Relaxed structures: Al2PAs

In Al2PAs, one As atom in 8 was replaced by S, Ge or Se. All runs used one cell of 32 atoms, in which the atoms and the lattice relaxed.

Al2PAs (P-4m2), relaxed in LDA (GPAW):
{"group": "P-4m2", "cell": {"a": 3.913, "c": 5.536}, "sites": [["Al", "2g", 0, 0.5, 0.2416], ["As", "1c", 0.5, 0.5, 0.5], ["P", "1a", 0, 0, 0]]}

S substituting for As in Al2PAs (P-4m2), 1 in 8, relaxed in LDA (GPAW):
{"group": "I-42m", "cell": {"a": 10.986, "c": 11.101}, "sites": [["Al", "8i", 0.1245, 0.1245, 0.3693], ["Al", "8i", 0.1262, 0.1262, 0.8709], ["Al", "16j", 0.1244, 0.3745, 0.1308], ["As", "2a", 0, 0, 0], ["As", "4c", 0, 0.5, 0], ["As", "8i", 0.2479, 0.2479, 0.5011], ["P", "16j", 0.001, 0.2487, 0.7489], ["S", "2b", 0, 0, 0.5]]}

Ge substituting for As in Al2PAs (P-4m2), 1 in 8, relaxed in LDA (GPAW):
{"group": "I-42m", "cell": {"a": 11.069, "c": 11.107}, "sites": [["Al", "8i", 0.1239, 0.1239, 0.3695], ["Al", "8i", 0.1251, 0.1251, 0.8707], ["Al", "16j", 0.1243, 0.3744, 0.6288], ["As", "2a", 0, 0, 0], ["As", "4c", 0, 0.5, 0], ["As", "8i", 0.2496, 0.2496, 0.4997], ["Ge", "2b", 0, 0, 0.5], ["P", "16j", 0.0002, 0.2508, 0.2487]]}

Se substituting for As in Al2PAs (P-4m2), 1 in 8, relaxed in LDA (GPAW):
{"group": "I-42m", "cell": {"a": 11.024, "c": 11.126}, "sites": [["Al", "8i", 0.1256, 0.1256, 0.8709], ["Al", "8i", 0.1294, 0.1294, 0.3649], ["Al", "16j", 0.1245, 0.3749, 0.1302], ["As", "2a", 0, 0, 0], ["As", "4c", 0, 0.5, 0], ["As", "8i", 0.2494, 0.2494, 0.5013], ["P", "16j", 0.0013, 0.25, 0.7502], ["Se", "2b", 0, 0, 0.5]]}
